Relaxed structures: WSi2

Films of WSi2 with (11-20) faces were cut to different thicknesses. Each has the bulk's composition, and bare surfaces. The in-plane lattice was held at the bulk's, and all atoms relaxed.

WSi2 (P6222), relaxed in r2SCAN+rVV10+SOC:
{"group": "P6_222", "cell": {"a": 4.57, "c": 6.602}, "sites": [["Si", "6j", 0.1636, 0.3271, 0.5], ["W", "3d", 0, 0.5, "1/6"]]}

The (11-20) surface of WSi2 (P6222), 3.1 Å film, relaxed in PBEsol:
12
Lattice="6.6038 0 0 0 7.9255 0 0 0 15.2882" pbc="T T F"
Si 1.111 1.806 6.264
Si 1.09 6.12 6.264
W 1.101 3.963 7.37
Si 5.366 0.634 7.455
Si 3.439 7.291 7.455
W 3.197 1.981 7.644
W 5.608 5.944 7.644
Si 5.366 3.328 7.833
Si 3.439 4.597 7.833
W 1.101 0 7.918
Si 1.111 2.157 9.024
Si 1.09 5.768 9.024

The (11-20) surface of WSi2 (P6222), 3.1 Å film, relaxed in r2SCAN+rVV10+SOC:
12
Lattice="6.6021 0 0 0 7.9146 0 0 0 15.2882" pbc="T T F"
Si 1.13 1.831 6.253
Si 1.071 6.083 6.253
Si 5.36 0.626 7.435
W 1.1 3.957 7.412
Si 3.442 7.289 7.435
W 3.214 1.979 7.644
W 5.589 5.936 7.644
W 1.1 0 7.876
Si 5.36 3.331 7.853
Si 3.442 4.583 7.853
Si 1.13 2.126 9.035
Si 1.071 5.788 9.035

The (11-20) surface of WSi2 (P6222), 5.3 Å film, relaxed in PBEsol:
21
Lattice="6.6038 0 0 0 7.9255 0 0 0 17.5763" pbc="T T F"
Si 1.206 2.633 6.428
Si 0.996 5.293 6.428
W 1.101 0 6.643
Si 5.482 0.607 7.58
Si 5.495 3.319 7.553
Si 3.31 4.606 7.553
Si 3.323 7.318 7.58
W 3.281 1.976 7.74
W 5.524 5.949 7.74
Si 1.101 1.263 8.788
W 1.101 3.963 8.788
Si 1.101 6.663 8.788
W 5.524 1.976 9.836
W 3.281 5.949 9.836
Si 3.323 0.607 9.996
Si 3.31 3.319 10.023
Si 5.495 4.606 10.023
Si 5.482 7.318 9.996
W 1.101 0 10.933
Si 0.996 2.633 11.148
Si 1.206 5.293 11.148

The (11-20) surface of WSi2 (P6222), 5.3 Å film, relaxed in r2SCAN+rVV10+SOC:
21
Lattice="6.6021 0 0 0 7.9146 0 0 0 17.5763" pbc="T T F"
Si 1.207 2.635 6.414
Si 0.994 5.279 6.414
W 1.1 0 6.643
Si 5.481 0.611 7.588
Si 5.491 3.316 7.554
Si 3.312 4.598 7.554
Si 3.322 7.303 7.588
W 3.277 1.978 7.735
W 5.526 5.937 7.735
Si 1.1 1.265 8.788
W 1.1 3.957 8.788
Si 1.1 6.65 8.788
W 5.526 1.978 9.841
W 3.277 5.937 9.841
Si 3.322 0.611 9.989
Si 3.312 3.316 10.022
Si 5.491 4.598 10.022
Si 5.481 7.303 9.989
W 1.1 0 10.934
Si 0.994 2.635 11.163
Si 1.207 5.279 11.163

The (11-20) surface of WSi2 (P6222), 7.6 Å film, relaxed in PBEsol:
30
Lattice="6.6038 0 0 0 7.9255 0 0 0 19.8645" pbc="T T F"
Si 1.212 2.641 6.407
Si 0.989 5.285 6.407
W 1.101 0 6.656
Si 5.463 0.62 7.49
Si 5.503 3.327 7.54
Si 3.302 4.598 7.54
Si 3.342 7.305 7.49
W 3.307 1.977 7.735
W 5.498 5.948 7.735
Si 1.049 1.286 8.755
W 1.101 3.963 8.774
Si 1.152 6.64 8.755
Si 3.295 0.63 9.888
W 5.51 1.981 9.932
W 3.295 5.944 9.932
Si 5.51 7.296 9.888
Si 3.295 3.333 9.976
Si 5.51 4.592 9.976
W 1.101 0 11.091
Si 1.049 2.677 11.109
Si 1.152 5.249 11.109
W 3.307 1.985 12.129
W 5.498 5.94 12.129
Si 5.503 0.636 12.324
Si 3.302 7.29 12.324
Si 5.463 3.342 12.375
Si 3.342 4.583 12.375
W 1.101 3.963 13.208
Si 1.212 1.322 13.457
Si 0.989 6.603 13.457

The (11-20) surface of WSi2 (P6222), 7.6 Å film, relaxed in r2SCAN+rVV10+SOC:
30
Lattice="6.6021 0 0 0 7.9146 0 0 0 19.8645" pbc="T T F"
Si 1.218 2.642 6.401
Si 0.982 5.273 6.401
W 1.1 0 6.651
Si 5.462 0.616 7.494
Si 5.494 3.331 7.543
Si 3.309 4.583 7.543
Si 3.34 7.298 7.494
W 3.308 1.973 7.733
W 5.495 5.941 7.733
Si 1.048 1.284 8.755
W 1.1 3.957 8.77
Si 1.152 6.631 8.755
Si 3.294 0.628 9.888
W 5.508 1.979 9.932
W 3.295 5.936 9.932
Si 5.509 7.286 9.888
Si 3.294 3.329 9.976
Si 5.509 4.586 9.976
W 1.1 0 11.094
Si 1.048 2.674 11.11
Si 1.152 5.241 11.11
W 3.308 1.984 12.131
W 5.495 5.931 12.131
Si 5.494 0.626 12.322
Si 3.309 7.289 12.322
Si 5.462 3.341 12.371
Si 3.34 4.574 12.371
W 1.1 3.957 13.213
Si 1.218 1.315 13.464
Si 0.982 6.599 13.464

The (11-20) surface of WSi2 (P6222), 9.9 Å film, relaxed in PBEsol:
39
Lattice="6.6038 0 0 0 7.9255 0 0 0 22.1526" pbc="T T F"
Si 1.207 2.65 6.396
Si 0.994 5.276 6.396
W 1.101 0 6.645
Si 5.461 0.623 7.465
Si 5.504 3.334 7.51
Si 3.301 4.592 7.51
Si 3.344 7.302 7.465
W 3.294 1.975 7.713
W 5.511 5.951 7.713
Si 1.033 1.284 8.746
Si 1.168 6.641 8.746
W 1.101 3.963 8.796
Si 3.288 0.625 9.853
W 5.513 1.986 9.948
Si 3.308 3.319 9.932
Si 5.497 4.607 9.932
W 3.292 5.94 9.948
Si 5.517 7.3 9.853
W 1.101 0 11.076
Si 1.101 2.672 11.076
Si 1.101 5.253 11.076
W 3.292 1.986 12.205
Si 5.497 3.319 12.22
Si 3.308 4.607 12.22
W 5.513 5.94 12.205
Si 5.517 0.625 12.299
Si 3.288 7.3 12.299
Si 1.168 1.284 13.407
W 1.101 3.963 13.356
Si 1.033 6.641 13.407
W 5.511 1.975 14.44
W 3.294 5.951 14.44
Si 3.301 3.334 14.643
Si 5.504 4.592 14.643
Si 3.344 0.623 14.688
Si 5.461 7.302 14.688
W 1.101 0 15.508
Si 0.994 2.65 15.757
Si 1.207 5.276 15.757
